Relaxed structures: InGa4P5

One point defect at a time was put into InGa4P5: P vacancy (site 3 of 5); P vacancy (site 4 of 5); Ga vacancy (site 3 of 4). The perfect cell has 30 atoms. Its lattice was held, and the atoms relaxed.

InGa4P5 (Cm), relaxed in PBEsol (VASP):
{"group": "Cm", "cell": {"a": 6.761, "b": 3.903, "c": 16.149, "beta": 98.02}, "sites": [["Ga", "2a", 0.0995, 0.5, 0.7975], ["Ga", "2a", 0.2009, 0, 0.6027], ["Ga", "2a", 0.3023, 0.5, 0.4077], ["Ga", "2a", 0.4973, 0.5, 0.9922], ["In", "2a", 0.4006, 0, 0.2016], ["P", "2a", 0.0462, 0, 0.1386], ["P", "2a", 0.1482, 0.5, 0.9448], ["P", "2a", 0.2502, 0, 0.7499], ["P", "2a", 0.3517, 0.5, 0.555], ["P", "2a", 0.4531, 0, 0.36]]}

A neutral P vacancy (site 3 of 5) in InGa4P5 (Cm), 30-atom cell, spin-polarized, relaxed in PBEsol (VASP):
29
Lattice="0 6.7607 0 -5.8549 3.3803 0 -1.9516 1.1268 15.9915" pbc="T T T"
Ga -1.959 3.385 0.14
Ga -3.902 6.764 0.115
Ga -5.857 10.138 0.115
P -5.848 5.63 0.899
P -1.953 5.645 0.913
P -3.914 9.01 0.913
Ga -3.901 2.26 3.297
Ga -5.826 5.617 3.286
Ga -1.956 5.629 3.297
P -1.939 1.155 4.068
P -3.866 4.486 4.123
P -5.874 7.862 4.068
Ga -1.909 1.204 6.448
Ga -5.9 7.813 6.448
Ga -3.697 4.388 6.542
P -3.877 6.749 7.12
P -5.832 10.124 7.12
Ga -2.004 3.41 9.125
Ga -3.934 6.785 9.458
Ga -5.891 10.156 9.458
P -5.937 5.681 10.132
P -3.894 2.299 10.155
P -1.987 5.603 10.155
In -3.885 2.283 12.717
In -1.968 5.604 12.717
In -5.893 5.656 12.7
P -5.845 7.903 13.741
P -1.96 7.871 13.741
P -3.938 4.527 13.76

A neutral P vacancy (site 4 of 5) in InGa4P5 (Cm), 30-atom cell, spin-polarized, relaxed in PBEsol (VASP):
29
Lattice="0 6.7607 0 -5.8549 3.3803 0 -1.9516 1.1268 15.9915" pbc="T T T"
Ga -1.94 3.374 0.168
Ga -3.908 6.764 0.186
Ga -5.861 10.143 0.186
P -3.899 2.288 0.965
P -5.83 5.619 0.983
P -1.98 5.613 0.965
Ga -3.886 2.364 3.353
Ga -5.7 5.544 3.387
Ga -2.039 5.564 3.353
P -1.944 1.122 4.002
P -5.847 7.883 4.002
Ga -3.918 4.516 6.026
Ga -5.863 7.894 6.338
Ga -1.962 7.891 6.338
P -5.825 3.41 7.032
P -2.001 3.409 7.027
P -3.914 6.72 7.032
Ga -5.827 3.403 9.413
Ga -1.982 3.398 9.41
Ga -3.909 6.725 9.413
P -5.874 5.645 10.214
P -1.936 5.646 10.196
P -3.906 8.994 10.196
In -5.867 5.641 12.787
In -1.95 5.639 12.757
In -3.907 9.01 12.757
P -3.899 4.504 13.788
P -5.858 7.903 13.809
P -1.967 7.883 13.809

A neutral Ga vacancy (site 3 of 4) in InGa4P5 (Cm), 30-atom cell, spin-polarized, relaxed in PBEsol (VASP):
29
Lattice="0 6.7607 0 -5.8549 3.3803 0 -1.9516 1.1268 15.9915" pbc="T T T"
Ga -1.954 3.382 0.159
Ga -3.907 6.767 0.165
Ga -5.862 10.141 0.165
P -3.907 2.27 0.932
P -5.85 5.631 0.927
P -1.968 5.629 0.932
Ga -3.916 2.315 3.337
Ga -5.823 5.615 3.327
Ga -2.012 5.614 3.337
P -1.963 1.135 4.012
P -5.868 7.893 4.012
P -3.923 4.519 4.22
Ga -1.95 1.131 6.392
Ga -5.858 7.884 6.392
P -5.753 3.431 7.013
P -2.042 3.433 7.03
P -3.896 6.647 7.013
Ga -5.824 3.384 9.363
Ga -1.949 3.379 9.371
Ga -3.891 6.732 9.363
P -5.843 5.627 10.192
P -1.933 5.63 10.179
P -3.89 9 10.179
In -5.857 5.635 12.735
In -1.948 5.636 12.719
In -3.903 9.01 12.719
P -3.897 4.504 13.778
P -5.853 7.893 13.786
P -1.956 7.883 13.786
